Relaxed structures: Ba

In pure Ba, every Ba atom was replaced by Ca or La. Each began in the structure of Ba, and the atoms and the lattice relaxed within its symmetry.

Ba (Fm-3m), relaxed in r2SCAN (our DFT code):
{"group": "Fm-3m", "cell": {"a": 6.463}, "sites": [["Ba", "4a", 0, 0, 0]]}

La (Fm-3m), relaxed in r2SCAN (our DFT code):
{"group": "Fm-3m", "cell": {"a": 5.317}, "sites": [["La", "4a", 0, 0, 0]]}

La (Fm-3m), relaxed in PBE (SIESTA):
{"group": "Fm-3m", "cell": {"a": 5.321}, "sites": [["La", "4a", 0, 0, 0]]}
